Relaxed structures: Fe2Co3Ge

Films of Fe2Co3Ge with (10-10) faces were cut to different thicknesses. Each has the bulk's composition, and bare surfaces. Indices refer to the conventional cell of the ordered crystal (P-3m1). The in-plane lattice was held at the bulk's, and all atoms relaxed.

The (10-10) surface of Fe2Co3Ge (P-3m1), 3.4 Å film, spin-polarized, relaxed in PBEsol:
6
Lattice="3.9728 0 0 0 4.9035 0 0 0 15.2936" pbc="T T F"
Fe 0 0.865 6.512
Co 0 3.41 6.696
Co 1.986 0 7.647
Ge 1.986 2.452 7.647
Co 0 1.493 8.598
Fe 0 4.039 8.782

The (10-10) surface of Fe2Co3Ge (P-3m1), 10.3 Å film, spin-polarized, relaxed in PBEsol:
18
Lattice="3.9728 0 0 0 4.9035 0 0 0 22.1744" pbc="T T F"
Fe 0 0.901 6.614
Co 0 3.443 6.721
Ge 1.986 2.418 7.421
Co 1.986 4.9 7.631
Co 0 1.632 8.818
Fe 0 4.108 8.836
Fe 1.986 0.798 9.915
Co 1.986 3.262 9.921
Co 0 0 11.087
Ge 0 2.452 11.087
Co 1.986 1.642 12.254
Fe 1.986 4.106 12.259
Fe 0 0.796 13.338
Co 0 3.271 13.357
Co 1.986 0.004 14.544
Ge 1.986 2.486 14.753
Co 0 1.461 15.453
Fe 0 4.002 15.56

The (10-10) surface of Fe2Co3Ge (P-3m1), 13.8 Å film, spin-polarized, relaxed in PBEsol:
24
Lattice="3.9728 0 0 0 4.9035 0 0 0 25.6147" pbc="T T F"
Fe 0 0.911 6.622
Co 0 3.457 6.733
Ge 1.986 2.416 7.409
Co 1.986 4.899 7.62
Co 0 1.646 8.826
Fe 0 4.122 8.847
Fe 1.986 0.792 9.896
Co 1.986 3.252 9.921
Co 0 0.018 11.12
Ge 0 2.467 11.1
Co 1.986 1.615 12.23
Fe 1.986 4.093 12.214
Fe 0 0.811 13.401
Co 0 3.289 13.385
Ge 1.986 2.436 14.515
Co 1.986 4.885 14.495
Co 0 1.651 15.693
Fe 0 4.112 15.719
Fe 1.986 0.782 16.768
Co 1.986 3.258 16.789
Co 0 0.004 17.994
Ge 0 2.488 18.206
Co 1.986 1.447 18.881
Fe 1.986 3.992 18.993
